Computed properties of In5GaS8 (I-4)

The starting structure is a calculated one from the Alexandria database (agm006091538).

Method
Our DFT code relaxed the cell in r2SCAN, with our DFT code's soft PAW datasets, plane waves to 500 eV, Gaussian smearing of 0.1 eV. A copy was also relaxed with the hybrid HSE06 (our DFT code) and PBEsol (our DFT code).

Computing times, on virtual CPUs of a shared AMD EPYC server
Method | k-points | One run
r2SCAN (our DFT code) | 5×5×5 | 1.9 min on 1 CPU
PBEsol (our DFT code) | 5×5×5 | 60 s on 1 CPU
v2-sregTM (VASP) | 5×5×5 | not given
r2SCAN+D3(BJ)-ATM (our DFT code) | 5×5×5 | 74 s on 1 CPU
HSE06 (our DFT code) | 5×5×5 | 85 s on 8 CPUs
One run is the wall time to compute the 14-atom cell from scratch, at fixed geometry with those k-points, plus any analysis of its bands, orbitals and charges, which differs between methods.

The formation energy's elemental references include the S8 molecule. HSE06 tends to make a metal's bands too wide and its moments too large, so a GGA is often nearer to measurement. The density of states is a broadened average over interpolated bands, and can be 20% or more from the value at the Fermi level itself.

Structure
The crystal is tetragonal (I-4). Its primitive cell in fractional coordinates:
a, b, c = 7.554, 7.554, 7.554 Å; α, β, γ = 105.8°, 105.8°, 117.08°
S 0.3952 0.0936 0.7694
S 0.9064 0.6758 0.3016
S 0.3242 0.6258 0.2306
S 0.3742 0.6048 0.6984
S 0.9192 0.6314 0.7893
S 0.3686 0.1579 0.2877
S 0.8421 0.1298 0.2107
S 0.8702 0.0808 0.7123
Ga 0.25 0.75 0.5
In 0 0 0
In 0.8376 0.3702 0.9675
In 0.6298 0.5973 0.4674
In 0.4027 0.8701 0.0325
In 0.1299 0.1624 0.5326

Properties
Formation energy (eV/atom): r2SCAN gives −0.672, HSE06 gives −0.563, PBEsol gives −0.529
Volume per atom (Å³): r2SCAN gives 23.38, HSE06 gives 23.44, PBEsol gives 22.76
Bulk modulus (GPa): HSE06 gives 43, PBEsol gives 39
Density of states within 0.4 eV of E_F (states/eV per atom): r2SCAN gives 0.25, HSE06 gives 0.23, PBEsol gives 0.25
Highest phonon at Γ (cm⁻¹): r2SCAN gives 320, PBEsol gives 316

It has no band gap in r2SCAN, and the states at the Fermi level are mainly In s and S p. It has none in HSE06 either.

Stability
At 0 K, r2SCAN finds no imaginary vibration at the zone centre.